Relaxed structures: LuBiAl2O6

In LuBiAl2O6 at 2.5 GPa, every Bi atom was replaced by Sc, Ti or Fe. Each began in the structure of LuBiAl2O6, and the atoms and the lattice relaxed at 2.5 GPa within its symmetry.

LuScAl2O6 (P4/mmm), at 2.5 GPa, relaxed in PBE (VASP):
{"group": "P4/mmm", "cell": {"a": 5.156, "c": 3.647}, "sites": [["Al", "2f", 0, 0.5, 0], ["Lu", "1d", 0.5, 0.5, 0.5], ["O", "2e", 0, 0.5, 0.5], ["O", "4j", 0.2495, 0.2495, 0], ["Sc", "1b", 0, 0, 0.5]]}

LuTiAl2O6 (P4/mmm), at 2.5 GPa, spin-polarized, relaxed in PBE (VASP):
{"group": "P4/mmm", "cell": {"a": 5.146, "c": 3.637}, "sites": [["Al", "2f", 0, 0.5, 0], ["Lu", "1d", 0.5, 0.5, 0.5], ["O", "2e", 0, 0.5, 0.5], ["O", "4j", 0.249, 0.249, 0], ["Ti", "1b", 0, 0, 0.5]]}

LuFeAl2O6 (P4/mmm), at 2.5 GPa, spin-polarized, relaxed in PBE (VASP):
{"group": "P4/mmm", "cell": {"a": 5.155, "c": 3.657}, "sites": [["Al", "2f", 0, 0.5, 0], ["Fe", "1b", 0, 0, 0.5], ["Lu", "1d", 0.5, 0.5, 0.5], ["O", "2e", 0, 0.5, 0.5], ["O", "4j", 0.2533, 0.2533, 0]]}
